Relaxed structures: TaNbAsP

Biaxial strain was applied to TaNbAsP in the (010) plane. Positive strain is tensile. Indices refer to the conventional cell of the ordered crystal (Pc). The atoms and the rest of the lattice relaxed, so that the only stress is the imposed one.

TaNbAsP (Pc), relaxed in BLYP (VASP):
{"group": "Pc", "cell": {"a": 4.898, "b": 4.888, "c": 6.414, "beta": 112.36}, "sites": [["As", "2a", 0.0881, 0.1222, 0.668], ["Nb", "2a", 0.9913, 0.3802, 0.998], ["P", "2a", 0.5781, 0.3722, 0.1636], ["Ta", "2a", 0.5077, 0.1315, 0.5008]]}

TaNbAsP (Pc), relaxed in SOGGA (VASP):
{"group": "Pc", "cell": {"a": 4.769, "b": 4.762, "c": 6.164, "beta": 112.68}, "sites": [["As", "2a", 0.087, 0.1227, 0.667], ["Nb", "2a", 0.9925, 0.3801, 0.9994], ["P", "2a", 0.5782, 0.3728, 0.1625], ["Ta", "2a", 0.5075, 0.131, 0.5017]]}

TaNbAsP (Pc), +0.5% biaxial strain in the (010) plane, relaxed in r2SCAN (our DFT code):
{"group": "Pc", "cell": {"a": 4.826, "b": 4.784, "c": 6.295, "beta": 112.46}, "sites": [["As", "2a", 0.0873, 0.1226, 0.6676], ["Nb", "2a", 0.9922, 0.3796, 0.9982], ["P", "2a", 0.5789, 0.3727, 0.1638], ["Ta", "2a", 0.5069, 0.1304, 0.5009]]}

TaNbAsP (Pc), +0.5% biaxial strain in the (010) plane, relaxed in PBEsol (our DFT code):
{"group": "Pc", "cell": {"a": 4.801, "b": 4.761, "c": 6.225, "beta": 112.6}, "sites": [["As", "2a", 0.0872, 0.1225, 0.6674], ["Nb", "2a", 0.9922, 0.3801, 0.9988], ["P", "2a", 0.5784, 0.3727, 0.163], ["Ta", "2a", 0.5074, 0.1308, 0.5014]]}

TaNbAsP (Pc), +0.5% biaxial strain in the (010) plane, relaxed in SOGGA (VASP):
{"group": "Pc", "cell": {"a": 4.793, "b": 4.753, "c": 6.195, "beta": 112.68}, "sites": [["As", "2a", 0.0871, 0.1226, 0.6672], ["Nb", "2a", 0.9923, 0.3801, 0.999], ["P", "2a", 0.5783, 0.3727, 0.1627], ["Ta", "2a", 0.5076, 0.1309, 0.5016]]}

TaNbAsP (Pc), +1% biaxial strain in the (010) plane, relaxed in r2SCAN (our DFT code):
{"group": "Pc", "cell": {"a": 4.85, "b": 4.774, "c": 6.326, "beta": 112.46}, "sites": [["As", "2a", 0.0874, 0.1226, 0.6678], ["Nb", "2a", 0.992, 0.3795, 0.9978], ["P", "2a", 0.579, 0.3726, 0.164], ["Ta", "2a", 0.5069, 0.1302, 0.501]]}

TaNbAsP (Pc), +1% biaxial strain in the (010) plane, relaxed in PBEsol (our DFT code):
{"group": "Pc", "cell": {"a": 4.825, "b": 4.751, "c": 6.256, "beta": 112.6}, "sites": [["As", "2a", 0.0873, 0.1225, 0.6676], ["Nb", "2a", 0.9919, 0.3801, 0.9984], ["P", "2a", 0.5786, 0.3726, 0.1632], ["Ta", "2a", 0.5074, 0.1307, 0.5013]]}

TaNbAsP (Pc), +1% biaxial strain in the (010) plane, relaxed in SOGGA (VASP):
{"group": "Pc", "cell": {"a": 4.817, "b": 4.743, "c": 6.226, "beta": 112.68}, "sites": [["As", "2a", 0.0872, 0.1225, 0.6674], ["Nb", "2a", 0.992, 0.3801, 0.9986], ["P", "2a", 0.5785, 0.3726, 0.1629], ["Ta", "2a", 0.5076, 0.1309, 0.5015]]}

TaNbAsP (Pc), +1.5% biaxial strain in the (010) plane, relaxed in r2SCAN (our DFT code):
{"group": "Pc", "cell": {"a": 4.874, "b": 4.764, "c": 6.357, "beta": 112.46}, "sites": [["As", "2a", 0.0874, 0.1226, 0.668], ["Nb", "2a", 0.9917, 0.3794, 0.9974], ["P", "2a", 0.5791, 0.3726, 0.1641], ["Ta", "2a", 0.5069, 0.1301, 0.501]]}

TaNbAsP (Pc), +1.5% biaxial strain in the (010) plane, relaxed in PBEsol (our DFT code):
{"group": "Pc", "cell": {"a": 4.849, "b": 4.742, "c": 6.287, "beta": 112.6}, "sites": [["As", "2a", 0.0874, 0.1225, 0.6678], ["Nb", "2a", 0.9917, 0.38, 0.998], ["P", "2a", 0.5788, 0.3725, 0.1635], ["Ta", "2a", 0.5074, 0.1306, 0.5012]]}

TaNbAsP (Pc), +1.5% biaxial strain in the (010) plane, relaxed in BLYP (VASP):
{"group": "Pc", "cell": {"a": 4.971, "b": 4.856, "c": 6.509, "beta": 112.36}, "sites": [["As", "2a", 0.0884, 0.1221, 0.6685], ["Nb", "2a", 0.9905, 0.38, 0.9969], ["P", "2a", 0.5785, 0.3719, 0.164], ["Ta", "2a", 0.5078, 0.1311, 0.501]]}

TaNbAsP (Pc), +1.5% biaxial strain in the (010) plane, relaxed in SOGGA (VASP):
{"group": "Pc", "cell": {"a": 4.841, "b": 4.734, "c": 6.257, "beta": 112.68}, "sites": [["As", "2a", 0.0873, 0.1225, 0.6677], ["Nb", "2a", 0.9917, 0.3801, 0.9983], ["P", "2a", 0.5787, 0.3725, 0.1631], ["Ta", "2a", 0.5076, 0.1309, 0.5014]]}

TaNbAsP (Pc), +1.5% biaxial strain in the (010) plane, other dimensions held, relaxed in r2SCAN (our DFT code):
{"group": "Pc", "cell": {"a": 4.874, "b": 4.795, "c": 6.357, "beta": 112.46}, "sites": [["As", "2a", 0.0874, 0.1226, 0.6678], ["Nb", "2a", 0.9919, 0.3795, 0.9977], ["P", "2a", 0.579, 0.3727, 0.1641], ["Ta", "2a", 0.507, 0.1302, 0.501]]}

TaNbAsP (Pc), +1.5% biaxial strain in the (010) plane, other dimensions held, relaxed in PBEsol (our DFT code):
{"group": "Pc", "cell": {"a": 4.849, "b": 4.771, "c": 6.287, "beta": 112.6}, "sites": [["As", "2a", 0.0873, 0.1225, 0.6676], ["Nb", "2a", 0.9918, 0.38, 0.9983], ["P", "2a", 0.5787, 0.3726, 0.1633], ["Ta", "2a", 0.5075, 0.1307, 0.5013]]}

TaNbAsP (Pc), +1.5% biaxial strain in the (010) plane, other dimensions held, relaxed in SOGGA (VASP):
{"group": "Pc", "cell": {"a": 4.841, "b": 4.763, "c": 6.257, "beta": 112.68}, "sites": [["As", "2a", 0.0872, 0.1225, 0.6675], ["Nb", "2a", 0.9918, 0.3802, 0.9985], ["P", "2a", 0.5786, 0.3726, 0.163], ["Ta", "2a", 0.5076, 0.1309, 0.5014]]}
